Relaxed structures: Rh2O3

Films of Rh2O3 with (0001) faces were cut to different thicknesses. Each has the bulk's composition, and bare surfaces. The in-plane lattice was held at the bulk's, and all atoms relaxed.

The (0001) surface of Rh2O3 (R-3c), 4.7 Å film, relaxed in PBE:
10
Lattice="5.1756 0 0 -2.5878 4.4822 0 0 0 17.2289" pbc="T T F"
O 1.622 0.179 7.397
O 4.21 1.315 7.397
Rh 0 2.988 7.383
O 1.932 2.988 7.397
Rh 0 0 8.614
Rh 2.588 1.494 8.614
O 3.554 0.179 9.832
O 0.966 1.315 9.832
Rh 0 2.988 9.846
O 3.244 2.988 9.832

The (0001) surface of Rh2O3 (R-3c), 9.3 Å film, relaxed in PBE:
20
Lattice="5.1756 0 0 -2.5878 4.4822 0 0 0 21.9031" pbc="T T F"
Rh 0 2.988 6.931
O 1.736 0.15 7.451
O 4.178 1.428 7.451
O 1.85 2.904 7.451
Rh 0 0 8.444
Rh 2.588 1.494 8.716
O 3.604 0.009 9.787
O 0.793 1.357 9.787
O 3.366 3.117 9.787
Rh 0 2.988 10.71
Rh 0 0 11.193
O -0.793 1.631 12.117
O 1.572 2.98 12.117
O -0.778 4.354 12.117
Rh 2.588 1.494 13.187
Rh 0 2.988 13.459
O 3.326 0.084 14.452
O 0.998 1.56 14.452
O 3.44 2.838 14.452
Rh 0 0 14.972

The (0001) surface of Rh2O3 (R-3c), 14.0 Å film, relaxed in PBE:
30
Lattice="5.1756 0 0 -2.5878 4.4822 0 0 0 26.5774" pbc="T T F"
Rh 0 2.988 6.929
O 1.735 0.149 7.451
O 4.179 1.428 7.451
O 1.849 2.905 7.451
Rh 0 0 8.446
Rh 2.588 1.494 8.714
O 3.602 0.013 9.788
O 0.798 1.357 9.788
O 3.364 3.113 9.788
Rh 0 2.988 10.725
Rh 0 0 11.19
O -0.771 1.645 12.121
O 1.548 2.992 12.121
O -0.777 4.327 12.121
Rh 2.588 1.494 13.063
Rh 0 2.988 13.514
O 3.365 0.155 14.456
O 1.039 1.49 14.456
O 3.359 2.837 14.456
Rh 0 0 15.388
Rh 2.588 1.494 15.852
O -0.776 1.369 16.789
O 1.79 3.126 16.789
O -1.014 4.469 16.789
Rh 0 2.988 17.863
Rh 0 0 18.132
O 0.739 1.577 19.126
O -1.591 3.054 19.126
O 0.853 4.333 19.126
Rh 2.588 1.494 19.648

The (0001) surface of Rh2O3 (R-3c), 18.7 Å film, relaxed in PBE:
40
Lattice="5.1756 0 0 -2.5878 4.4822 0 0 0 31.2516" pbc="T T F"
Rh 0 2.988 6.929
O 1.735 0.149 7.451
O 4.179 1.428 7.451
O 1.849 2.905 7.451
Rh 0 0 8.445
Rh 2.588 1.494 8.714
O 3.602 0.013 9.788
O 0.798 1.357 9.788
O 3.364 3.113 9.788
Rh 0 2.988 10.725
Rh 0 0 11.19
O -0.771 1.645 12.122
O 1.549 2.992 12.122
O -0.778 4.328 12.122
Rh 2.588 1.494 13.064
Rh 0 2.988 13.512
O 3.363 0.151 14.457
O 1.037 1.494 14.457
O 3.363 2.837 14.457
Rh 0 0 15.404
Rh 2.588 1.494 15.848
O 1.55 0 16.794
O -0.775 1.343 16.794
O 1.813 3.14 16.794
Rh 0 2.988 17.739
Rh 0 0 18.187
O 0.778 1.648 19.13
O -1.549 2.984 19.13
O 0.771 4.332 19.13
Rh 2.588 1.494 20.062
Rh 0 2.988 20.527
O 1.79 0.137 21.464
O 4.162 1.481 21.464
O 1.812 2.863 21.464
Rh 0 0 22.538
Rh 2.588 1.494 22.806
O 3.584 0.066 23.8
O 0.853 1.345 23.8
O 3.326 3.071 23.8
Rh 0 2.988 24.323
